Relaxed structures: Na2SrSnCl6

In Na2SrSnCl6, one Na atom in 8 (site 1 of 2) was replaced by K, Ca or Zn. All runs used one cell of 40 atoms, in which the atoms and the lattice relaxed.

Na2SrSnCl6 (R3), relaxed in r2SCAN:
{"group": "R3", "cell": {"a": 7.198, "c": 18.873}, "sites": [["Cl", "9b", 0.0435, 0.3578, 0.5689], ["Cl", "9b", 0.0465, 0.6807, 0.0659], ["Na", "3a", 0, 0, 0.5031], ["Na", "3a", 0, 0, 0], ["Sn", "3a", 0, 0, 0.3007], ["Sr", "3a", 0, 0, 0.7982]]}

Na2SrSnCl6 (R3), relaxed in PBEsol:
{"group": "R3", "cell": {"a": 7.157, "c": 18.814}, "sites": [["Cl", "9b", 0.0399, 0.3619, 0.5681], ["Cl", "9b", 0.0438, 0.6763, 0.066], ["Na", "3a", 0, 0, 0.0009], ["Na", "3a", 0, 0, 0.5037], ["Sn", "3a", 0, 0, 0.3009], ["Sr", "3a", 0, 0, 0.7985]]}

Na2SrSnCl6 (R3), relaxed in r2SCAN+rVV10:
{"group": "R3", "cell": {"a": 7.159, "c": 18.564}, "sites": [["Cl", "9b", 0.0177, 0.7155, 0.6004], ["Cl", "9b", 0.0226, 0.3796, 0.7637], ["Na", "3a", 0, 0, 0.4974], ["Na", "3a", 0, 0, 0.9995], ["Sn", "3a", 0, 0, 0.7012], ["Sr", "3a", 0, 0, 0.2032]]}

K substituting for Na (site 1 of 2) in Na2SrSnCl6 (R3), 1 in 8, relaxed in r2SCAN:
{"group": "R3", "cell": {"a": 14.525, "c": 18.982}, "sites": [["Cl", "9b", 0.0212, 0.2008, 0.9331], ["Cl", "9b", 0.0219, 0.6855, 0.9352], ["Cl", "9b", 0.0225, 0.3411, 0.4299], ["Cl", "9b", 0.0227, 0.8464, 0.4295], ["Cl", "9b", 0.1494, 0.0082, 0.6009], ["Cl", "9b", 0.1549, 0.1536, 0.1038], ["Cl", "9b", 0.1593, 0.6801, 0.433], ["Cl", "9b", 0.1624, 0.4814, 0.936], ["K", "3a", 0, 0, 0.9915], ["Na", "3a", 0, 0, 0.497], ["Na", "9b", 0.1646, 0.8308, 0.3323], ["Na", "9b", 0.167, 0.3352, 0.8294], ["Sn", "3a", 0, 0, 0.6987], ["Sn", "9b", 0.1665, 0.3398, 0.0326], ["Sr", "3a", 0, 0, 0.2014], ["Sr", "9b", 0.0057, 0.5046, 0.1998]]}

K substituting for Na (site 1 of 2) in Na2SrSnCl6 (R3), 1 in 8, relaxed in PBEsol:
{"group": "R3", "cell": {"a": 14.429, "c": 18.907}, "sites": [["Cl", "9b", 0.0025, 0.8473, 0.1045], ["Cl", "9b", 0.0203, 0.2004, 0.9327], ["Cl", "9b", 0.0205, 0.6861, 0.9351], ["Cl", "9b", 0.0206, 0.3375, 0.4307], ["Cl", "9b", 0.0207, 0.8425, 0.4301], ["Cl", "9b", 0.1484, 0.0056, 0.6009], ["Cl", "9b", 0.1627, 0.6819, 0.4334], ["Cl", "9b", 0.1642, 0.4821, 0.9357], ["K", "3a", 0, 0, 0.9915], ["Na", "3a", 0, 0, 0.4966], ["Na", "9b", 0.1652, 0.8313, 0.3313], ["Na", "9b", 0.1671, 0.3353, 0.8288], ["Sn", "3a", 0, 0, 0.699], ["Sn", "9b", 0.1671, 0.3389, 0.0325], ["Sr", "3a", 0, 0, 0.2018], ["Sr", "9b", 0.0053, 0.5041, 0.1996]]}

K substituting for Na (site 1 of 2) in Na2SrSnCl6 (R3), 1 in 8, relaxed in r2SCAN+rVV10:
{"group": "R3", "cell": {"a": 14.461, "c": 18.619}, "sites": [["Cl", "9b", 0.0219, 0.2015, 0.9343], ["Cl", "9b", 0.0232, 0.6859, 0.9356], ["Cl", "9b", 0.025, 0.3452, 0.4292], ["Cl", "9b", 0.0258, 0.85, 0.4284], ["Cl", "9b", 0.1506, 0.0111, 0.6001], ["Cl", "9b", 0.1553, 0.1532, 0.1023], ["Cl", "9b", 0.1578, 0.679, 0.433], ["Cl", "9b", 0.1604, 0.4804, 0.9346], ["K", "3a", 0, 0, 0.9892], ["Na", "3a", 0, 0, 0.497], ["Na", "9b", 0.1644, 0.8306, 0.3315], ["Na", "9b", 0.1677, 0.3359, 0.8297], ["Sn", "3a", 0, 0, 0.7006], ["Sn", "9b", 0.166, 0.3405, 0.035], ["Sr", "3a", 0, 0, 0.2023], ["Sr", "9b", 0.0062, 0.5046, 0.2014]]}

Ca substituting for Na (site 1 of 2) in Na2SrSnCl6 (R3), 1 in 8, spin-polarized, relaxed in r2SCAN:
{"group": "R3", "cell": {"a": 14.564, "c": 18.41}, "sites": [["Ca", "3a", 0, 0, 0.0008], ["Cl", "9b", 0.0136, 0.1698, 0.9299], ["Cl", "9b", 0.0244, 0.68, 0.9306], ["Cl", "9b", 0.0254, 0.3446, 0.4299], ["Cl", "9b", 0.0273, 0.8534, 0.4233], ["Cl", "9b", 0.1451, 0.0021, 0.6002], ["Cl", "9b", 0.1512, 0.1329, 0.0992], ["Cl", "9b", 0.1513, 0.6768, 0.4267], ["Cl", "9b", 0.1585, 0.4729, 0.9382], ["Na", "3a", 0, 0, 0.4976], ["Na", "9b", 0.0026, 0.4996, 0.5007], ["Na", "9b", 0.1681, 0.3375, 0.3266], ["Sn", "3a", 0, 0, 0.7021], ["Sn", "9b", 0.1707, 0.828, 0.0474], ["Sr", "3a", 0, 0, 0.2138], ["Sr", "9b", 0.0008, 0.5058, 0.2007]]}

Ca substituting for Na (site 1 of 2) in Na2SrSnCl6 (R3), 1 in 8, spin-polarized, relaxed in PBEsol:
{"group": "R3", "cell": {"a": 14.477, "c": 18.312}, "sites": [["Ca", "3a", 0, 0, 0.9999], ["Cl", "9b", 0.0138, 0.1723, 0.9326], ["Cl", "9b", 0.0234, 0.684, 0.9331], ["Cl", "9b", 0.0249, 0.3427, 0.4305], ["Cl", "9b", 0.0261, 0.8493, 0.4245], ["Cl", "9b", 0.145, 0.0009, 0.6], ["Cl", "9b", 0.1493, 0.1343, 0.098], ["Cl", "9b", 0.1556, 0.6786, 0.4285], ["Cl", "9b", 0.1601, 0.4747, 0.9365], ["Na", "3a", 0, 0, 0.4962], ["Na", "9b", 0.0021, 0.4993, 0.4995], ["Na", "9b", 0.1682, 0.337, 0.3259], ["Sn", "3a", 0, 0, 0.7017], ["Sn", "9b", 0.1689, 0.8292, 0.0451], ["Sr", "3a", 0, 0, 0.2123], ["Sr", "9b", 0.001, 0.5049, 0.2005]]}

Ca substituting for Na (site 1 of 2) in Na2SrSnCl6 (R3), 1 in 8, spin-polarized, relaxed in r2SCAN+rVV10:
{"group": "R3", "cell": {"a": 14.494, "c": 18.054}, "sites": [["Ca", "3a", 0, 0, 0.0009], ["Cl", "9b", 0.0155, 0.1707, 0.9294], ["Cl", "9b", 0.0249, 0.6796, 0.9305], ["Cl", "9b", 0.0259, 0.3469, 0.4289], ["Cl", "9b", 0.0297, 0.8567, 0.4218], ["Cl", "9b", 0.1451, 0.0033, 0.6005], ["Cl", "9b", 0.149, 0.6764, 0.4257], ["Cl", "9b", 0.1512, 0.1333, 0.1001], ["Cl", "9b", 0.1563, 0.4702, 0.9373], ["Na", "3a", 0, 0, 0.498], ["Na", "9b", 0.0026, 0.5002, 0.5002], ["Na", "9b", 0.1675, 0.3374, 0.3255], ["Sn", "3a", 0, 0, 0.705], ["Sn", "9b", 0.1705, 0.8274, 0.0496], ["Sr", "3a", 0, 0, 0.2174], ["Sr", "9b", 0.0012, 0.5053, 0.2018]]}

Zn substituting for Na (site 1 of 2) in Na2SrSnCl6 (R3), 1 in 8, spin-polarized, relaxed in r2SCAN:
{"group": "R3", "cell": {"a": 14.497, "c": 18.779}, "sites": [["Cl", "9b", 0.0226, 0.1958, 0.935], ["Cl", "9b", 0.023, 0.3416, 0.4299], ["Cl", "9b", 0.0236, 0.8464, 0.4297], ["Cl", "9b", 0.0266, 0.6844, 0.932], ["Cl", "9b", 0.1488, 0.0061, 0.6016], ["Cl", "9b", 0.1501, 0.1378, 0.0978], ["Cl", "9b", 0.1557, 0.6784, 0.4307], ["Cl", "9b", 0.1598, 0.4779, 0.936], ["Na", "3a", 0, 0, 0.4966], ["Na", "9b", 0.1648, 0.3336, 0.8285], ["Na", "9b", 0.165, 0.8302, 0.3326], ["Sn", "3a", 0, 0, 0.6999], ["Sn", "9b", 0.1637, 0.3362, 0.0314], ["Sr", "3a", 0, 0, 0.2061], ["Sr", "9b", 0.0023, 0.5038, 0.2013], ["Zn", "3a", 0, 0, 0.0127]]}

Zn substituting for Na (site 1 of 2) in Na2SrSnCl6 (R3), 1 in 8, spin-polarized, relaxed in PBEsol:
{"group": "R3", "cell": {"a": 14.329, "c": 18.78}, "sites": [["Cl", "9b", 0.0201, 0.8394, 0.4316], ["Cl", "9b", 0.0203, 0.3384, 0.4317], ["Cl", "9b", 0.0217, 0.1851, 0.9346], ["Cl", "9b", 0.0232, 0.6839, 0.9333], ["Cl", "9b", 0.149, 0.0041, 0.6008], ["Cl", "9b", 0.1521, 0.1448, 0.0982], ["Cl", "9b", 0.1603, 0.6807, 0.4313], ["Cl", "9b", 0.1618, 0.4781, 0.9344], ["Na", "3a", 0, 0, 0.4962], ["Na", "9b", 0.001, 0.4995, 0.496], ["Na", "9b", 0.1667, 0.8328, 0.3322], ["Sn", "3a", 0, 0, 0.6993], ["Sn", "9b", 0.1664, 0.334, 0.032], ["Sr", "3a", 0, 0, 0.2018], ["Sr", "9b", 0.166, 0.8325, 0.5349], ["Zn", "3a", 0, 0, 0.0043]]}

Zn substituting for Na (site 1 of 2) in Na2SrSnCl6 (R3), 1 in 8, spin-polarized, relaxed in r2SCAN+rVV10:
{"group": "R3", "cell": {"a": 14.431, "c": 18.331}, "sites": [["Cl", "9b", 0.0241, 0.3431, 0.4305], ["Cl", "9b", 0.025, 0.1953, 0.9356], ["Cl", "9b", 0.0256, 0.849, 0.43], ["Cl", "9b", 0.0283, 0.6829, 0.9321], ["Cl", "9b", 0.1492, 0.0076, 0.6025], ["Cl", "9b", 0.1524, 0.1368, 0.0929], ["Cl", "9b", 0.153, 0.6776, 0.4306], ["Cl", "9b", 0.1601, 0.478, 0.9352], ["Na", "3a", 0, 0, 0.498], ["Na", "9b", 0.1657, 0.3349, 0.8286], ["Na", "9b", 0.166, 0.8322, 0.332], ["Sn", "3a", 0, 0, 0.7038], ["Sn", "9b", 0.1662, 0.3375, 0.0348], ["Sr", "3a", 0, 0, 0.2031], ["Sr", "9b", 0.0018, 0.5036, 0.2045], ["Zn", "3a", 0, 0, 0.0021]]}
